Crystal record: ZrTiZn (P4/mmm)

ZrTiZn was modelled from ZrTiCu (P4/mmm) by replacing Cu by Zn.

Method
r2SCAN: meta-GGA DFT (our DFT code), gave the structure
HSE06: hybrid DFT (our DFT code), relaxed for itself

Computing times, on virtual CPUs of a shared AMD EPYC server
Method | k-points | One run
r2SCAN (our DFT code) | 12×12×4 | 45 s on 1 CPU
r2SCAN-L (VASP) | 12×12×4 | not given
r2SCAN+SOC (our DFT code) | 12×12×4 | 73 s on 2 CPUs
HSE06 (our DFT code) | 10×10×3 | 30 s on 4 CPUs
One run is the wall time to compute the 6-atom cell from scratch, at fixed geometry with those k-points, plus any analysis of its bands, orbitals and charges, which differs between methods.

The plasma energy is the unscreened one, from the bands' slopes on the Fermi surface, which was sampled on a fine grid of its own, and not on the k-mesh. It is not the plasmon's energy, which is shifted by transitions between bands. Among metals that have been measured, Drude fits to optical data mostly come within 10% of such values for simple and noble metals. They are up to about 40% lower for transition metals and their compounds, and lower still for strongly correlated ones. The mean over directions is a root mean square. The product ρλ of resistivity and mean free path follows from the Fermi surface alone, which was sampled on a fine grid of its own, and not on the k-mesh. It assumes one mean free path λ for all electrons, and gives neither ρ nor λ by itself. The smaller it is, the less resistivity a thin film's or wire's surfaces add. As a guide to real films it is rough: among metals that have been measured, fits to resistivity against thickness match it for some, and are larger for most, at times tenfold. The mean over directions is a harmonic one, and can be far from the value in any one direction: here the values in the basal plane and along c differ by a factor of up to 1.8. HSE06 tends to make a metal's bands too wide and its moments too large, so a GGA is often nearer to measurement.

Structure
The crystal is tetragonal (P4/mmm). Its primitive cell in JSON:
{"lattice_angstrom": [[3.1652, 0.0, 0.0], [0.0, 3.1652, 0.0], [0.0, 0.0, 10.9197]], "species": ["Ti", "Ti", "Zn", "Zn", "Zr", "Zr"], "fractional": [[0.5, 0.5, 0.1466], [0.5, 0.5, 0.8534], [0.0, 0.0, 0.0], [0.5, 0.5, 0.5], [0.0, 0.0, 0.3278], [0.0, 0.0, 0.6722]]}

Properties
Method | Formation energy (eV/atom) | Volume per atom (Å³) | Drude plasma energy (mean over directions), in eV | Resistivity times mean free path, ρλ (mean over directions), in 10⁻¹⁶ Ω m²
r2SCAN | −0.169 | 18.23 | 3.46 | 12.8
HSE06 | −0.148 | 18.37 | n/a | n/a

It has no band gap in r2SCAN, and the states at the Fermi level are mainly Ti d and Zr d. It has none in HSE06 either.

Stability
At 0 K, PBEsol in our DFT code finds an imaginary vibration in a supercell of 192 atoms, which may only come from too few k-points, though PBEsol in the program VASP finds no imaginary vibration at the zone centre.